Computed properties of HfCo5NiGe6 (Cmm2)

The starting structure is that of HfCo6Ge6 (P6/mmm), with 1/6 of the Co replaced by Ni in one ordered arrangement.

VASP relaxed the cell in PBEsol, with PBE PAW potentials (Co, Ni, Ge_d, Hf_pv), a 500 eV cutoff, Gaussian smearing of 0.1 eV. A copy was also relaxed with the machine-learned potential SevenNet-l3i5.

Computing times, on virtual CPUs of a shared Intel Xeon server
Method | k-points | One run
PBEsol (VASP) | 7×7×4 | 3.9 min on 16 CPUs
SevenNet-l3i5 | n/a | under 1 s on 1 CPU
One run is the wall time to compute the 13-atom cell from scratch, at fixed geometry with those k-points, plus any analysis of its bands, orbitals and charges, which differs between methods.

A machine-learned potential finds that this structure, once disturbed, distorts and gains at least 6 meV per atom. The density of states is a broadened average over interpolated bands, and can be 20% or more from the value at the Fermi level itself. The spins were started parallel, and another order may lie lower. The k-mesh alone can make changes of about 3% in the density of states, so its trend here is hardly resolved.

The crystal is orthorhombic (Cmm2). Its primitive cell in fractional coordinates:
a, b, c = 4.978, 4.978, 7.704 Å; α, β, γ = 90°, 90°, 119.65°
Co 0 0.5 0.2491
Co 0.5 0 0.2491
Co 0 0.5 0.7519
Co 0.5 0 0.7519
Co 0.5 0.5 0.7488
Ni 0.5 0.5 0.2507
Ge 0.3331 0.6669 0.999
Ge 0.6669 0.3331 0.999
Ge 0.3302 0.6698 0.502
Ge 0.6698 0.3302 0.502
Ge 0 0 0.3387
Ge 0 0 0.6597
Hf 0 0 0.9982

Property | Method and value
Formation energy (eV/atom) | PBEsol gives −0.399, SevenNet-l3i5 gives −0.349
Spin moment per atom (μB) | PBEsol gives 0.03
Volume per atom (Å³) | PBEsol gives 12.76, SevenNet-l3i5 gives 13.28
Density of states within 0.4 eV of E_F (states/eV per atom) | PBEsol gives 0.71

It has no band gap in PBEsol, and the states at the Fermi level are mainly Co d.

At 0 K, SevenNet-l3i5 finds it unstable, with imaginary vibration at the zone centre (down to 59i cm⁻¹).